Relaxed structures: ZrN

In ZrN, every Zr atom was replaced by Sc or Hf. Each began in the structure of ZrN, and the atoms and the lattice relaxed within its symmetry.

ZrN (Fm-3m), relaxed in vdW-DF (SIESTA):
{"group": "Fm-3m", "cell": {"a": 4.642}, "sites": [["N", "4b", 0, 0, 0.5], ["Zr", "4a", 0, 0, 0]]}

ScN (Fm-3m), relaxed in vdW-DF (SIESTA):
{"group": "Fm-3m", "cell": {"a": 4.558}, "sites": [["N", "4b", 0, 0, 0.5], ["Sc", "4a", 0, 0, 0]]}

HfN (Fm-3m), relaxed in vdW-DF (SIESTA):
{"group": "Fm-3m", "cell": {"a": 4.589}, "sites": [["Hf", "4a", 0, 0, 0], ["N", "4b", 0, 0, 0.5]]}
